Crystal record: Ti3Rh5 (P4/mmm)

Ti3Rh5 was built from Ti3Pd5 (P4/mmm) by replacing Pd by Rh.

Our DFT code relaxed the cell in r2SCAN, with our DFT code's soft PAW datasets, plane waves to 500 eV, Gaussian smearing of 0.1 eV. A copy was also relaxed with the hybrid HSE06 (our DFT code), PBEsol (our DFT code) and the machine-learned potential SevenNet-l3i5.

Computing times, on virtual CPUs of a shared Intel Xeon server
Method | k-points | One run
r2SCAN (our DFT code) | 12×12×4 | 2.1 min on 1 CPU
r2SCAN (VASP) | 12×12×4 | not given
PBEsol (our DFT code) | 12×12×4 | 98 s on 1 CPU
r2SCAN+SOC (our DFT code) | 12×12×4 | 2.3 min on 2 CPUs
HSE06 (our DFT code) | 10×10×3 | 69 s on 6 CPUs
SevenNet-l3i5 | n/a | under 1 s on 1 CPU
One run is the wall time to compute the 8-atom cell from scratch, at fixed geometry with those k-points, plus any analysis of its bands, orbitals and charges, which differs between methods.

HSE06 tends to make a metal's bands too wide and its moments too large, so a GGA is often nearer to measurement. The density of states is a broadened average over interpolated bands, and can be 20% or more from the value at the Fermi level itself.

Property | r2SCAN | HSE06 | PBEsol | SevenNet-l3i5
Formation energy (eV/atom) | −0.697 | −0.850 | −0.622 | −0.729
Volume per atom (Å³) | 14.63 | 14.48 | 14.36 | 14.86
Bulk modulus (GPa) | n/a | n/a | 213 | 151
Density of states at E_F (states/eV per atom) | 0.81 | 0.48 | 0.87 | n/a
Highest phonon at Γ (cm⁻¹) | n/a | n/a | 288 | 292

It has no band gap in r2SCAN, and the states at the Fermi level are mainly Rh d and Ti d. It has none in HSE06 either.

At 0 K, PBEsol finds an imaginary vibration in a supercell of 256 atoms, which may only come from too few k-points.

The crystal is tetragonal (P4/mmm). Its primitive cell in fractional coordinates:
a, b, c = 3.076, 3.076, 12.363 Å; α, β, γ = 90°, 90°, 90°
Ti 0 0 0
Ti 0.5 0.5 0.3684
Ti 0.5 0.5 0.6316
Rh 0 0 0.5
Rh 0 0 0.2692
Rh 0 0 0.7308
Rh 0.5 0.5 0.1165
Rh 0.5 0.5 0.8835